Relaxed structures: Ta3Ag2

Films of Ta3Ag2 with (110) faces were cut to different thicknesses. Each has the bulk's composition, and bare surfaces. The in-plane lattice was held at the bulk's, and all atoms relaxed.

The (110) surface of Ta3Ag2 (I4/mmm), 4.7 Å film, relaxed in r2SCAN:
10
Lattice="4.7482 0 0 -2.3741 7.7785 0 0 0 15.3633" pbc="T T F"
Ag 2.374 3.175 6.381
Ag 0 4.603 6.381
Ta 2.374 0 6.52
Ta 0 1.481 6.71
Ta 2.374 6.298 6.71
Ta 2.374 1.481 8.653
Ta 0 6.298 8.653
Ta 0 0 8.843
Ag 0 3.175 8.982
Ag 2.374 4.603 8.982

The (110) surface of Ta3Ag2 (I4/mmm), 4.7 Å film, relaxed in PBEsol:
10
Lattice="4.7266 0 0 -2.3633 7.6848 0 0 0 15.3633" pbc="T T F"
Ag 2.363 3.133 6.395
Ag 0 4.552 6.395
Ta 2.363 0 6.531
Ta 0 1.479 6.702
Ta 2.363 6.206 6.702
Ta 2.363 1.479 8.661
Ta 0 6.206 8.661
Ta 0 0 8.832
Ag 0 3.133 8.968
Ag 2.363 4.552 8.968

The (110) surface of Ta3Ag2 (I4/mmm), 7.1 Å film, relaxed in r2SCAN:
15
Lattice="4.7482 0 0 -2.3741 7.7785 0 0 0 17.7265" pbc="T T F"
Ag 2.374 3.113 6.448
Ag 0 4.665 6.448
Ta 0 1.399 6.533
Ta 2.374 6.38 6.533
Ta 2.374 0 6.636
Ta 0 0 8.863
Ta 2.374 1.555 8.863
Ag 0 3.146 8.863
Ag 2.374 4.633 8.863
Ta 0 6.224 8.863
Ta 2.374 0 11.091
Ta 0 1.399 11.193
Ta 2.374 6.38 11.193
Ag 2.374 3.113 11.279
Ag 0 4.665 11.279

The (110) surface of Ta3Ag2 (I4/mmm), 7.1 Å film, relaxed in PBEsol:
15
Lattice="4.7266 0 0 -2.3633 7.6848 0 0 0 17.7265" pbc="T T F"
Ta 0 1.401 6.546
Ag 2.363 3.083 6.464
Ag 0 4.602 6.464
Ta 2.363 6.284 6.546
Ta 2.363 0 6.639
Ta 0 0 8.863
Ta 2.363 1.544 8.863
Ag 0 3.108 8.863
Ag 2.363 4.577 8.863
Ta 0 6.141 8.863
Ta 2.363 0 11.088
Ta 0 1.401 11.181
Ta 2.363 6.284 11.181
Ag 2.363 3.083 11.262
Ag 0 4.602 11.262

The (110) surface of Ta3Ag2 (I4/mmm), 9.5 Å film, relaxed in r2SCAN:
20
Lattice="4.7482 0 0 -2.3741 7.7785 0 0 0 20.0898" pbc="T T F"
Ag 2.374 3.134 6.411
Ag 0 4.645 6.411
Ta 2.374 0 6.62
Ta 0 1.413 6.568
Ta 2.374 6.365 6.568
Ta 2.374 1.548 8.793
Ta 0 6.231 8.793
Ta 0 0 8.919
Ag 0 3.147 8.856
Ag 2.374 4.632 8.856
Ta 2.374 0 11.17
Ag 2.374 3.147 11.234
Ag 0 4.632 11.234
Ta 0 1.548 11.297
Ta 2.374 6.231 11.297
Ta 0 0 13.47
Ta 2.374 1.413 13.522
Ta 0 6.365 13.522
Ag 0 3.134 13.679
Ag 2.374 4.645 13.679

The (110) surface of Ta3Ag2 (I4/mmm), 9.5 Å film, relaxed in PBEsol:
20
Lattice="4.7266 0 0 -2.3633 7.6848 0 0 0 20.0898" pbc="T T F"
Ag 2.363 3.099 6.437
Ag 0 4.586 6.437
Ta 2.363 0 6.63
Ta 0 1.414 6.583
Ta 2.363 6.27 6.583
Ta 2.363 1.537 8.806
Ta 0 6.148 8.806
Ta 0 0 8.922
Ag 0 3.11 8.863
Ag 2.363 4.575 8.863
Ta 2.363 0 11.168
Ag 2.363 3.11 11.226
Ag 0 4.575 11.226
Ta 0 1.537 11.284
Ta 2.363 6.148 11.284
Ta 0 0 13.46
Ta 2.363 1.414 13.507
Ta 0 6.27 13.507
Ag 0 3.099 13.653
Ag 2.363 4.586 13.653
